Relaxed structures: CoAl3

One point defect at a time was put into CoAl3: Al vacancy (2-fold site); Co vacancy; Al-on-Co antisite. The perfect cell has 32 atoms. Its lattice was held, and the atoms relaxed.

CoAl3 (P42/mnm), relaxed in r2SCAN:
{"group": "P4_2/mnm", "cell": {"a": 6.216, "c": 6.192}, "sites": [["Al", "4c", 0, 0.5, 0], ["Al", "8j", 0.1544, 0.8456, 0.2451], ["Co", "4f", 0.1496, 0.1496, 0]]}

CoAl3 (P42/mnm), relaxed in PBEsol:
{"group": "P4_2/mnm", "cell": {"a": 6.207, "c": 6.206}, "sites": [["Al", "4c", 0, 0.5, 0], ["Al", "8j", 0.1538, 0.8462, 0.2465], ["Co", "4f", 0.1492, 0.1492, 0]]}

A neutral Al vacancy (2-fold site) in CoAl3 (P42/mnm), 32-atom cell, relaxed in r2SCAN:
{"group": "C2/m", "cell": {"a": 12.433, "b": 12.384, "c": 8.791, "beta": 135.0}, "sites": [["Al", "2a", 0, 0, 0], ["Al", "2c", 0, 0, 0.5], ["Al", "2d", 0, 0.5, 0.5], ["Al", "4g", 0, 0.2472, 0], ["Al", "4h", 0, 0.2529, 0.5], ["Al", "8j", 0.0866, 0.3875, 0.8543], ["Al", "8j", 0.0897, 0.1199, 0.8403], ["Al", "8j", 0.2416, 0.3762, 0.3326], ["Al", "8j", 0.2494, 0.1257, 0.349], ["Co", "4i", 0.2351, 0, 0.8409], ["Co", "4i", 0.248, 0.5, 0.8488], ["Co", "8j", 0.0986, 0.2516, 0.3482]]}

A neutral Al vacancy (2-fold site) in CoAl3 (P42/mnm), 32-atom cell, relaxed in PBEsol:
{"group": "C2/m", "cell": {"a": 12.415, "b": 12.411, "c": 8.779, "beta": 135.0}, "sites": [["Al", "2a", 0, 0, 0], ["Al", "2c", 0, 0, 0.5], ["Al", "2d", 0, 0.5, 0.5], ["Al", "4g", 0, 0.2476, 0], ["Al", "4h", 0, 0.2518, 0.5], ["Al", "8j", 0.0854, 0.3875, 0.8533], ["Al", "8j", 0.0923, 0.1213, 0.8427], ["Al", "8j", 0.2405, 0.3772, 0.3326], ["Al", "8j", 0.2499, 0.1262, 0.3483], ["Co", "4i", 0.2361, 0, 0.8418], ["Co", "4i", 0.248, 0.5, 0.8489], ["Co", "8j", 0.0993, 0.2509, 0.349]]}

A neutral Co vacancy in CoAl3 (P42/mnm), 32-atom cell, relaxed in r2SCAN:
{"group": "Imm2", "cell": {"a": 8.791, "b": 12.384, "c": 8.791}, "sites": [["Al", "4c", 0.2495, 0.5, 0.2519], ["Al", "4c", 0.2497, 0.5, 0.7447], ["Al", "4d", 0, 0.1193, 0.6635], ["Al", "4d", 0, 0.1293, 0.3457], ["Al", "4d", 0, 0.3693, 0.6571], ["Al", "4d", 0, 0.3759, 0.3499], ["Al", "8e", 0.1533, 0.119, 0.9926], ["Al", "8e", 0.1571, 0.3796, 0.9986], ["Al", "8e", 0.2461, 0.2422, 0.7524], ["Co", "2a", 0, 0, 0.1504], ["Co", "2b", 0, 0.5, 0.146], ["Co", "2b", 0, 0.5, 0.8477], ["Co", "8e", 0.1487, 0.2481, 0.5014]]}

A neutral Co vacancy in CoAl3 (P42/mnm), 32-atom cell, relaxed in PBEsol:
{"group": "Imm2", "cell": {"a": 8.779, "b": 12.411, "c": 8.779}, "sites": [["Al", "4c", 0.2493, 0.5, 0.7445], ["Al", "4c", 0.2499, 0.5, 0.2521], ["Al", "4d", 0, 0.1192, 0.6629], ["Al", "4d", 0, 0.1278, 0.3468], ["Al", "4d", 0, 0.3699, 0.6567], ["Al", "4d", 0, 0.3762, 0.35], ["Al", "8e", 0.1528, 0.1202, 0.9932], ["Al", "8e", 0.1561, 0.3787, 0.9985], ["Al", "8e", 0.2468, 0.2434, 0.752], ["Co", "2a", 0, 0, 0.1493], ["Co", "2b", 0, 0.5, 0.1462], ["Co", "2b", 0, 0.5, 0.8482], ["Co", "8e", 0.1482, 0.2482, 0.5013]]}

A neutral Al-on-Co antisite in CoAl3 (P42/mnm), 32-atom cell, relaxed in r2SCAN:
{"group": "Imm2", "cell": {"a": 8.791, "b": 12.384, "c": 8.791}, "sites": [["Al", "2a", 0, 0, 0.8654], ["Al", "4c", 0.2378, 0.5, 0.2586], ["Al", "4c", 0.2457, 0, 0.2598], ["Al", "4d", 0, 0.1093, 0.616], ["Al", "4d", 0, 0.1425, 0.317], ["Al", "4d", 0, 0.367, 0.3373], ["Al", "4d", 0, 0.3766, 0.6471], ["Al", "8e", 0.1553, 0.3782, 0.0026], ["Al", "8e", 0.1603, 0.1337, 0.0235], ["Al", "8e", 0.2252, 0.2355, 0.7581], ["Co", "2a", 0, 0, 0.1384], ["Co", "2b", 0, 0.5, 0.1485], ["Co", "2b", 0, 0.5, 0.851], ["Co", "8e", 0.1466, 0.2466, 0.4971]]}

A neutral Al-on-Co antisite in CoAl3 (P42/mnm), 32-atom cell, relaxed in PBEsol:
{"group": "Imm2", "cell": {"a": 8.779, "b": 12.411, "c": 8.779}, "sites": [["Al", "2a", 0, 0, 0.864], ["Al", "4c", 0.2357, 0.5, 0.2626], ["Al", "4c", 0.2438, 0, 0.2648], ["Al", "4d", 0, 0.1075, 0.6108], ["Al", "4d", 0, 0.1442, 0.314], ["Al", "4d", 0, 0.3658, 0.3346], ["Al", "4d", 0, 0.3803, 0.6426], ["Al", "8e", 0.1547, 0.3774, 0.0048], ["Al", "8e", 0.1618, 0.1327, 0.0249], ["Al", "8e", 0.219, 0.2364, 0.7591], ["Co", "2a", 0, 0, 0.1383], ["Co", "2b", 0, 0.5, 0.1484], ["Co", "2b", 0, 0.5, 0.852], ["Co", "8e", 0.1464, 0.2468, 0.4958]]}
